Relaxed structures: Pt5S5Se3Te2

One point defect at a time was put into Pt5S5Se3Te2: Pt-on-Se antisite (site 2 of 3); Te vacancy (site 2 of 2); Se-on-Te antisite (site 2 of 2). The perfect cell has 45 atoms. Its lattice was held, and the atoms relaxed.

Pt5S5Se3Te2 (P3m1), relaxed in r2SCAN+D3(BJ):
{"group": "P3m1", "cell": {"a": 3.71, "c": 25.384}, "sites": [["Pt", "1b", "1/3", "2/3", 0.1883], ["Pt", "1b", "1/3", "2/3", 0.3958], ["Pt", "1b", "1/3", "2/3", 0.6081], ["Pt", "1b", "1/3", "2/3", 0.8022], ["Pt", "1b", "1/3", "2/3", 0.9969], ["S", "1a", 0, 0, 0.8473], ["S", "1c", "2/3", "1/3", 0.1407], ["S", "1c", "2/3", "1/3", 0.3479], ["S", "1c", "2/3", "1/3", 0.5622], ["S", "1c", "2/3", "1/3", 0.7572], ["Se", "1a", 0, 0, 0.048], ["Se", "1a", 0, 0, 0.6589], ["Se", "1c", "2/3", "1/3", 0.9456], ["Te", "1a", 0, 0, 0.2465], ["Te", "1a", 0, 0, 0.4544]]}

Pt5S5Se3Te2 (P3m1), relaxed in rVV10:
{"group": "P3m1", "cell": {"a": 3.795, "c": 25.341}, "sites": [["Pt", "1b", "1/3", "2/3", 0.1899], ["Pt", "1b", "1/3", "2/3", 0.3977], ["Pt", "1b", "1/3", "2/3", 0.607], ["Pt", "1b", "1/3", "2/3", 0.8009], ["Pt", "1b", "1/3", "2/3", 0.9957], ["S", "1a", 0, 0, 0.8469], ["S", "1c", "2/3", "1/3", 0.1413], ["S", "1c", "2/3", "1/3", 0.3488], ["S", "1c", "2/3", "1/3", 0.5601], ["S", "1c", "2/3", "1/3", 0.755], ["Se", "1a", 0, 0, 0.048], ["Se", "1a", 0, 0, 0.659], ["Se", "1c", "2/3", "1/3", 0.9433], ["Te", "1a", 0, 0, 0.2491], ["Te", "1a", 0, 0, 0.4574]]}

Pt5S5Se3Te2 (P3m1), relaxed in r2SCAN+D3(BJ)-ATM:
{"group": "P3m1", "cell": {"a": 3.708, "c": 25.9}, "sites": [["Pt", "1c", "2/3", "1/3", 0.1873], ["Pt", "1c", "2/3", "1/3", 0.3951], ["Pt", "1c", "2/3", "1/3", 0.6087], ["Pt", "1c", "2/3", "1/3", 0.8028], ["Pt", "1c", "2/3", "1/3", 0.9976], ["S", "1a", 0, 0, 0.8471], ["S", "1b", "1/3", "2/3", 0.1405], ["S", "1b", "1/3", "2/3", 0.348], ["S", "1b", "1/3", "2/3", 0.5636], ["S", "1b", "1/3", "2/3", 0.7586], ["Se", "1a", 0, 0, 0.0478], ["Se", "1a", 0, 0, 0.6585], ["Se", "1b", "1/3", "2/3", 0.9471], ["Te", "1a", 0, 0, 0.2446], ["Te", "1a", 0, 0, 0.4527]]}

A neutral Pt-on-Se antisite (site 2 of 3) in Pt5S5Se3Te2 (P3m1), 45-atom cell, relaxed in r2SCAN+D3(BJ) (doubtful: the result may have an error that comes from the set-up or the analysis):
{"group": "P31m", "cell": {"a": 6.426, "c": 25.384}, "sites": [["Pt", "1a", 0, 0, 0.3252], ["Pt", "3c", 0, 0.3296, 0.387], ["Pt", "3c", 0, 0.3329, 0.2052], ["Pt", "3c", 0, 0.333, 0.0075], ["Pt", "3c", 0, 0.3332, 0.8117], ["Pt", "3c", 0, 0.3333, 0.5975], ["S", "1a", 0, 0, 0.1593], ["S", "2b", "1/3", "2/3", 0.161], ["S", "3c", 0, 0.6669, 0.8596], ["S", "3c", 0, 0.6672, 0.6456], ["S", "3c", 0, 0.6758, 0.4318], ["S", "3c", 0, 0.6885, 0.2528], ["Se", "1a", 0, 0, 0.9561], ["Se", "2b", "1/3", "2/3", 0.3377], ["Se", "2b", "1/3", "2/3", 0.9563], ["Se", "3c", 0, 0.6676, 0.0591], ["Te", "1a", 0, 0, 0.5385], ["Te", "1a", 0, 0, 0.7531], ["Te", "2b", "1/3", "2/3", 0.5391], ["Te", "2b", "1/3", "2/3", 0.7533]]}

A neutral Pt-on-Se antisite (site 2 of 3) in Pt5S5Se3Te2 (P3m1), 45-atom cell, relaxed in rVV10 (doubtful: the result may have an error that comes from the set-up or the analysis):
{"group": "P31m", "cell": {"a": 6.573, "c": 25.341}, "sites": [["Pt", "1a", 0, 0, 0.3259], ["Pt", "3c", 0, 0.3291, 0.3896], ["Pt", "3c", 0, 0.3325, 0.2036], ["Pt", "3c", 0, 0.3329, 0.0071], ["Pt", "3c", 0, 0.3331, 0.8103], ["Pt", "3c", 0, 0.3333, 0.5985], ["S", "1a", 0, 0, 0.156], ["S", "2b", "1/3", "2/3", 0.1591], ["S", "3c", 0, 0.6671, 0.859], ["S", "3c", 0, 0.6678, 0.6474], ["S", "3c", 0, 0.6774, 0.4353], ["S", "3c", 0, 0.691, 0.2524], ["Se", "1a", 0, 0, 0.9544], ["Se", "2b", "1/3", "2/3", 0.3392], ["Se", "2b", "1/3", "2/3", 0.9547], ["Se", "3c", 0, 0.668, 0.0597], ["Te", "1a", 0, 0, 0.5381], ["Te", "1a", 0, 0, 0.7505], ["Te", "2b", "1/3", "2/3", 0.5391], ["Te", "2b", "1/3", "2/3", 0.751]]}

A neutral Pt-on-Se antisite (site 2 of 3) in Pt5S5Se3Te2 (P3m1), 45-atom cell, relaxed in r2SCAN+D3(BJ)-ATM (doubtful: the result may have an error that comes from the set-up or the analysis):
{"group": "P31m", "cell": {"a": 6.423, "c": 25.9}, "sites": [["Pt", "1a", 0, 0, 0.3248], ["Pt", "3c", 0, 0.3297, 0.3852], ["Pt", "3c", 0, 0.3331, 0.0077], ["Pt", "3c", 0, 0.3331, 0.2059], ["Pt", "3c", 0, 0.3332, 0.8129], ["Pt", "3c", 0, 0.3333, 0.5971], ["S", "1a", 0, 0, 0.161], ["S", "2b", "1/3", "2/3", 0.1623], ["S", "3c", 0, 0.6669, 0.8599], ["S", "3c", 0, 0.667, 0.6444], ["S", "3c", 0, 0.6751, 0.4293], ["S", "3c", 0, 0.6871, 0.2524], ["Se", "1a", 0, 0, 0.9572], ["Se", "2b", "1/3", "2/3", 0.3368], ["Se", "2b", "1/3", "2/3", 0.9573], ["Se", "3c", 0, 0.6675, 0.0584], ["Te", "1a", 0, 0, 0.5394], ["Te", "1a", 0, 0, 0.7553], ["Te", "2b", "1/3", "2/3", 0.5397], ["Te", "2b", "1/3", "2/3", 0.7554]]}

A neutral Te vacancy (site 2 of 2) in Pt5S5Se3Te2 (P3m1), 45-atom cell, relaxed in r2SCAN+D3(BJ):
{"group": "P31m", "cell": {"a": 6.426, "c": 25.384}, "sites": [["Pt", "3c", 0, 0.3198, 0.8115], ["Pt", "3c", 0, 0.3335, 0.3926], ["Pt", "3c", 0, 0.3335, 0.1969], ["Pt", "3c", 0, 0.3337, 0.0017], ["Pt", "3c", 0, 0.3349, 0.6077], ["S", "1a", 0, 0, 0.1516], ["S", "2b", "1/3", "2/3", 0.1518], ["S", "3c", 0, 0.6668, 0.2419], ["S", "3c", 0, 0.6669, 0.4386], ["S", "3c", 0, 0.6691, 0.656], ["S", "3c", 0, 0.6699, 0.8545], ["Se", "1a", 0, 0, 0.3419], ["Se", "1a", 0, 0, 0.9493], ["Se", "2b", "1/3", "2/3", 0.3419], ["Se", "2b", "1/3", "2/3", 0.9506], ["Se", "3c", 0, 0.6667, 0.0528], ["Te", "1a", 0, 0, 0.5503], ["Te", "2b", "1/3", "2/3", 0.5489], ["Te", "2b", "1/3", "2/3", 0.7534]]}

A neutral Te vacancy (site 2 of 2) in Pt5S5Se3Te2 (P3m1), 45-atom cell, relaxed in rVV10:
{"group": "P31m", "cell": {"a": 6.573, "c": 25.341}, "sites": [["Pt", "3c", 0, 0.3195, 0.8106], ["Pt", "3c", 0, 0.3336, 0.3935], ["Pt", "3c", 0, 0.3336, 0.1984], ["Pt", "3c", 0, 0.334, 0.0032], ["Pt", "3c", 0, 0.3351, 0.6047], ["S", "1a", 0, 0, 0.1521], ["S", "2b", "1/3", "2/3", 0.1524], ["S", "3c", 0, 0.6667, 0.4403], ["S", "3c", 0, 0.667, 0.2443], ["S", "3c", 0, 0.6678, 0.6539], ["S", "3c", 0, 0.6738, 0.8546], ["Se", "1a", 0, 0, 0.3416], ["Se", "1a", 0, 0, 0.9495], ["Se", "2b", "1/3", "2/3", 0.3415], ["Se", "2b", "1/3", "2/3", 0.951], ["Se", "3c", 0, 0.6672, 0.0554], ["Te", "1a", 0, 0, 0.5464], ["Te", "2b", "1/3", "2/3", 0.545], ["Te", "2b", "1/3", "2/3", 0.7516]]}

A neutral Te vacancy (site 2 of 2) in Pt5S5Se3Te2 (P3m1), 45-atom cell, relaxed in r2SCAN+D3(BJ)-ATM:
{"group": "P31m", "cell": {"a": 6.423, "c": 25.9}, "sites": [["Pt", "3c", 0, 0.32, 0.812], ["Pt", "3c", 0, 0.3334, 0.3924], ["Pt", "3c", 0, 0.3335, 0.1966], ["Pt", "3c", 0, 0.3337, 0.0007], ["Pt", "3c", 0, 0.3346, 0.6087], ["S", "1a", 0, 0, 0.1521], ["S", "2b", "1/3", "2/3", 0.1522], ["S", "3c", 0, 0.6667, 0.2408], ["S", "3c", 0, 0.6668, 0.4377], ["S", "3c", 0, 0.6689, 0.6561], ["S", "3c", 0, 0.6693, 0.8542], ["Se", "1a", 0, 0, 0.3427], ["Se", "1a", 0, 0, 0.9494], ["Se", "2b", "1/3", "2/3", 0.3426], ["Se", "2b", "1/3", "2/3", 0.9505], ["Se", "3c", 0, 0.6666, 0.0511], ["Te", "1a", 0, 0, 0.5521], ["Te", "2b", "1/3", "2/3", 0.5509], ["Te", "2b", "1/3", "2/3", 0.7547]]}

A neutral Se-on-Te antisite (site 2 of 2) in Pt5S5Se3Te2 (P3m1), 45-atom cell, relaxed in r2SCAN+D3(BJ) (doubtful: the result may have an error that comes from the set-up or the analysis):
{"group": "P31m", "cell": {"a": 6.426, "c": 25.384}, "sites": [["Pt", "3c", 0, 0.3287, 0.8093], ["Pt", "3c", 0, 0.3332, 0.0022], ["Pt", "3c", 0, 0.3333, 0.1976], ["Pt", "3c", 0, 0.3334, 0.3926], ["Pt", "3c", 0, 0.334, 0.6063], ["S", "1a", 0, 0, 0.1524], ["S", "2b", "1/3", "2/3", 0.1524], ["S", "3c", 0, 0.6598, 0.8564], ["S", "3c", 0, 0.6667, 0.2426], ["S", "3c", 0, 0.6668, 0.4386], ["S", "3c", 0, 0.668, 0.6542], ["Se", "1a", 0, 0, 0.3419], ["Se", "1a", 0, 0, 0.7586], ["Se", "1a", 0, 0, 0.9509], ["Se", "2b", "1/3", "2/3", 0.3418], ["Se", "2b", "1/3", "2/3", 0.9511], ["Se", "3c", 0, 0.6664, 0.0535], ["Te", "1a", 0, 0, 0.5482], ["Te", "2b", "1/3", "2/3", 0.5474], ["Te", "2b", "1/3", "2/3", 0.7514]]}

A neutral Se-on-Te antisite (site 2 of 2) in Pt5S5Se3Te2 (P3m1), 45-atom cell, relaxed in rVV10 (doubtful: the result may have an error that comes from the set-up or the analysis):
{"group": "P31m", "cell": {"a": 6.573, "c": 25.341}, "sites": [["Pt", "3c", 0, 0.3288, 0.8084], ["Pt", "3c", 0, 0.3332, 0.0033], ["Pt", "3c", 0, 0.3333, 0.1989], ["Pt", "3c", 0, 0.3334, 0.3936], ["Pt", "3c", 0, 0.3341, 0.604], ["S", "1a", 0, 0, 0.1528], ["S", "2b", "1/3", "2/3", 0.1529], ["S", "3c", 0, 0.6598, 0.8563], ["S", "3c", 0, 0.6667, 0.2449], ["S", "3c", 0, 0.6667, 0.4405], ["S", "3c", 0, 0.6679, 0.6529], ["Se", "1a", 0, 0, 0.3416], ["Se", "1a", 0, 0, 0.7565], ["Se", "1a", 0, 0, 0.9509], ["Se", "2b", "1/3", "2/3", 0.3416], ["Se", "2b", "1/3", "2/3", 0.951], ["Se", "3c", 0, 0.6663, 0.0557], ["Te", "1a", 0, 0, 0.5448], ["Te", "2b", "1/3", "2/3", 0.5441], ["Te", "2b", "1/3", "2/3", 0.7494]]}

A neutral Se-on-Te antisite (site 2 of 2) in Pt5S5Se3Te2 (P3m1), 45-atom cell, relaxed in r2SCAN+D3(BJ)-ATM (doubtful: the result may have an error that comes from the set-up or the analysis):
{"group": "P31m", "cell": {"a": 6.423, "c": 25.9}, "sites": [["Pt", "3c", 0, 0.3288, 0.8101], ["Pt", "3c", 0, 0.3332, 0.0016], ["Pt", "3c", 0, 0.3333, 0.197], ["Pt", "3c", 0, 0.3334, 0.392], ["Pt", "3c", 0, 0.3339, 0.6071], ["S", "1a", 0, 0, 0.1526], ["S", "2b", "1/3", "2/3", 0.1526], ["S", "3c", 0, 0.6599, 0.8563], ["S", "3c", 0, 0.6667, 0.2412], ["S", "3c", 0, 0.6668, 0.4373], ["S", "3c", 0, 0.668, 0.6541], ["Se", "1a", 0, 0, 0.3423], ["Se", "1a", 0, 0, 0.7602], ["Se", "1a", 0, 0, 0.9513], ["Se", "2b", "1/3", "2/3", 0.3422], ["Se", "2b", "1/3", "2/3", 0.9514], ["Se", "3c", 0, 0.6664, 0.0521], ["Te", "1a", 0, 0, 0.5499], ["Te", "2b", "1/3", "2/3", 0.5493], ["Te", "2b", "1/3", "2/3", 0.7531]]}
